Relaxed structures: Fe2Pt2PdNi3

In Fe2Pt2PdNi3, one Ni atom in 12 (next to 4 Fe, 6 Ni and 2 Pd) was replaced by Li or Zn. All runs used one cell of 32 atoms, in which the atoms and the lattice relaxed.

Li substituting for Ni (next to 4 Fe, 6 Ni and 2 Pd) in Fe2Pt2PdNi3 (P4mm), 1 in 12, spin-polarized, relaxed in r2SCAN:
32
Lattice="0 -7.5306 0 -7.6075 0 0 3.8037 3.7653 -7.187" pbc="T T T"
Pt -1.902 -3.765 -5.327
Pt 1.902 -3.765 -5.336
Pt -3.802 -1.882 -5.31
Pt -0.001 -1.882 -5.31
Pt -1.902 0 -5.323
Pt -3.802 1.882 -5.31
Pt -0.001 1.882 -5.31
Pt 1.902 0 -5.219
Ni -5.706 -5.615 -3.481
Ni -1.902 -5.649 -3.501
Fe -3.804 -3.765 -3.465
Fe 0.001 -3.765 -3.465
Ni -5.706 -1.916 -3.481
Ni -1.902 -1.882 -3.501
Fe -3.751 0 -3.465
Fe -0.053 0 -3.465
Ni -3.766 -5.639 -1.874
Ni -0.037 -5.639 -1.874
Ni -5.706 -3.765 -1.871
Ni -1.902 -3.765 -1.89
Ni -3.766 -1.891 -1.874
Ni -0.037 -1.891 -1.874
Li -5.706 0 -1.862
Ni -1.902 0 -1.852
Pd -5.706 -5.677 -0.163
Pd -5.706 -1.854 -0.163
Pd -1.902 -5.613 -0.121
Fe -3.812 -3.765 -0.119
Fe 0.008 -3.765 -0.119
Pd -1.902 -1.917 -0.121
Fe -3.762 0 -0.098
Fe -0.042 0 -0.098

Li substituting for Ni (next to 4 Fe, 6 Ni and 2 Pd) in Fe2Pt2PdNi3 (P4mm), 1 in 12, spin-polarized, relaxed in PBEsol:
32
Lattice="0 -7.4797 0 -7.5425 0 0 3.7713 3.7399 -7.1145" pbc="T T T"
Pt -1.886 -3.74 -5.275
Pt 1.886 -3.74 -5.281
Pt -3.77 -1.869 -5.26
Pt -0.001 -1.869 -5.26
Pt -1.886 0 -5.274
Pt -3.77 1.869 -5.26
Pt -0.001 1.869 -5.26
Pt 1.886 0 -5.185
Ni -1.886 -5.618 -3.461
Ni -1.886 -1.862 -3.461
Ni -5.657 -5.578 -3.438
Fe -3.776 -3.74 -3.421
Fe 0.005 -3.74 -3.421
Ni -5.657 -1.902 -3.438
Fe -3.722 0 -3.427
Fe -0.05 0 -3.427
Ni -3.735 -5.603 -1.853
Ni -0.036 -5.603 -1.853
Ni -1.886 -3.74 -1.87
Ni -3.735 -1.877 -1.853
Ni -0.036 -1.877 -1.853
Ni -5.657 -3.74 -1.844
Li -5.657 0 -1.847
Ni -1.886 0 -1.828
Pd -5.657 -5.64 -0.159
Pd -5.657 -1.84 -0.159
Pd -1.886 -5.58 -0.117
Fe -3.779 -3.74 -0.128
Fe 0.008 -3.74 -0.128
Pd -1.886 -1.9 -0.117
Fe -3.733 0 -0.106
Fe -0.038 0 -0.106

Zn substituting for Ni (next to 4 Fe, 6 Ni and 2 Pd) in Fe2Pt2PdNi3 (P4mm), 1 in 12, spin-polarized, relaxed in r2SCAN:
32
Lattice="0 -7.52 0 -7.6099 0 0 3.805 3.76 -7.2256" pbc="T T T"
Pt -1.902 0 -5.361
Pt -1.902 -3.76 -5.333
Pt 1.902 -3.76 -5.342
Pt -3.805 -1.881 -5.335
Pt 0 -1.881 -5.335
Pt 1.902 0 -5.29
Pt -3.805 1.881 -5.335
Pt 0 1.881 -5.335
Ni -5.707 -5.625 -3.509
Ni -1.902 -5.644 -3.519
Fe -3.804 -3.76 -3.477
Fe 0 -3.76 -3.477
Ni -5.707 -1.894 -3.509
Ni -1.902 -1.876 -3.519
Fe -3.737 0 -3.508
Fe -0.068 0 -3.508
Ni -3.772 -5.641 -1.885
Ni -0.033 -5.641 -1.885
Ni -5.707 -3.76 -1.889
Ni -1.902 -3.76 -1.898
Ni -3.772 -1.879 -1.885
Ni -0.033 -1.879 -1.885
Zn -5.707 0 -1.884
Ni -1.902 0 -1.867
Pd -5.707 -5.656 -0.145
Pd -1.902 -5.616 -0.124
Fe -3.807 -3.76 -0.122
Fe 0.002 -3.76 -0.122
Pd -5.707 -1.864 -0.145
Pd -1.902 -1.904 -0.124
Fe -3.752 0 -0.078
Fe -0.053 0 -0.078

Zn substituting for Ni (next to 4 Fe, 6 Ni and 2 Pd) in Fe2Pt2PdNi3 (P4mm), 1 in 12, spin-polarized, relaxed in PBEsol:
32
Lattice="0 -7.4795 0 -7.5425 0 0 3.7712 3.7398 -7.1454" pbc="T T T"
Pt -1.886 -3.74 -5.278
Pt 1.886 -3.74 -5.289
Pt -3.771 -1.871 -5.281
Pt 0 -1.871 -5.281
Pt -1.886 0 -5.303
Pt -3.771 1.871 -5.281
Pt 0 1.871 -5.281
Pt 1.886 0 -5.245
Ni -5.657 -5.593 -3.464
Ni -1.886 -5.619 -3.474
Ni -5.657 -1.887 -3.464
Ni -1.886 -1.86 -3.474
Fe -3.707 0 -3.463
Fe -0.064 0 -3.463
Fe -3.775 -3.74 -3.43
Fe 0.004 -3.74 -3.43
Ni -3.738 -5.61 -1.861
Ni -0.033 -5.61 -1.861
Ni -5.657 -3.74 -1.859
Ni -1.886 -3.74 -1.875
Ni -3.738 -1.869 -1.861
Ni -0.033 -1.869 -1.861
Zn -5.657 0 -1.866
Ni -1.886 0 -1.84
Pd -5.657 -5.625 -0.139
Pd -1.886 -5.59 -0.121
Fe -3.771 -3.74 -0.132
Fe 0 -3.74 -0.132
Pd -5.657 -1.854 -0.139
Pd -1.886 -1.89 -0.121
Fe -3.725 0 -0.087
Fe -0.046 0 -0.087
